Relaxed structures: Rb3VSe4

In Rb3VSe4, every V atom was replaced by Nb, Sb or Ta. Each began in the structure of Rb3VSe4, and the atoms and the lattice relaxed within its symmetry.

Rb3TaSe4 (I-42m), held on the lattice of Rb3VSe4, relaxed in PBE (GPAW):
{"group": "I-42m", "cell": {"a": 7.301, "c": 13.501}, "sites": [["Rb", "2b", 0, 0, 0.5], ["Rb", "4d", 0, 0.5, 0.25], ["Se", "8i", 0.1928, 0.1928, 0.8991], ["Ta", "2a", 0, 0, 0]]}
